Relaxed structures: Ta5Co

Films of Ta5Co were cut with (010) or (100) faces. Each has the bulk's composition, and bare surfaces. Indices refer to the conventional cell of the ordered crystal (Cmmm). On the cubic axes of the simpler crystal in which Co and Ta aren't told apart, (010) is of the type {110} and (100) is of the type {110}. The in-plane lattice was held at the bulk's, and all atoms relaxed.

The (100) surface of Ta5Co (Cmmm), 9.1 Å film, relaxed in r2SCAN:
24
Lattice="3.2586 0 0 0 13.3323 0 0 0 19.8433" pbc="T T F"
Ta 1.629 4.404 6.424
Ta 1.629 8.929 6.424
Ta 0 2.041 6.548
Ta 0 6.666 6.549
Ta 0 11.292 6.548
Co 1.629 0 6.926
Ta 0 4.527 8.692
Co 1.629 6.666 8.691
Ta 0 8.805 8.692
Ta 1.629 2.247 8.825
Ta 1.629 11.085 8.825
Ta 0 0 8.858
Ta 1.629 4.419 11.018
Ta 0 6.666 10.985
Ta 1.629 8.913 11.018
Co 1.629 0 11.152
Ta 0 2.139 11.151
Ta 0 11.193 11.151
Co 1.629 6.666 12.917
Ta 0 0 13.294
Ta 0 4.625 13.295
Ta 0 8.707 13.295
Ta 1.629 2.262 13.419
Ta 1.629 11.07 13.419

The (100) surface of Ta5Co (Cmmm), 9.1 Å film, relaxed in PBEsol:
24
Lattice="3.2448 0 0 0 13.2591 0 0 0 19.8433" pbc="T T F"
Ta 1.622 4.375 6.451
Ta 1.622 8.884 6.451
Ta 0 2.037 6.576
Ta 0 6.63 6.587
Ta 0 11.222 6.576
Co 1.622 0 6.935
Ta 0 4.498 8.701
Co 1.622 6.63 8.711
Ta 0 8.761 8.701
Ta 1.622 2.229 8.831
Ta 1.622 11.03 8.831
Ta 0 0 8.87
Ta 1.622 4.4 11.012
Ta 0 6.63 10.973
Ta 1.622 8.859 11.012
Co 1.622 0 11.133
Ta 0 2.131 11.142
Ta 0 11.128 11.142
Co 1.622 6.63 12.909
Ta 0 0 13.256
Ta 0 4.592 13.267
Ta 0 8.667 13.267
Ta 1.622 2.254 13.393
Ta 1.622 11.005 13.393
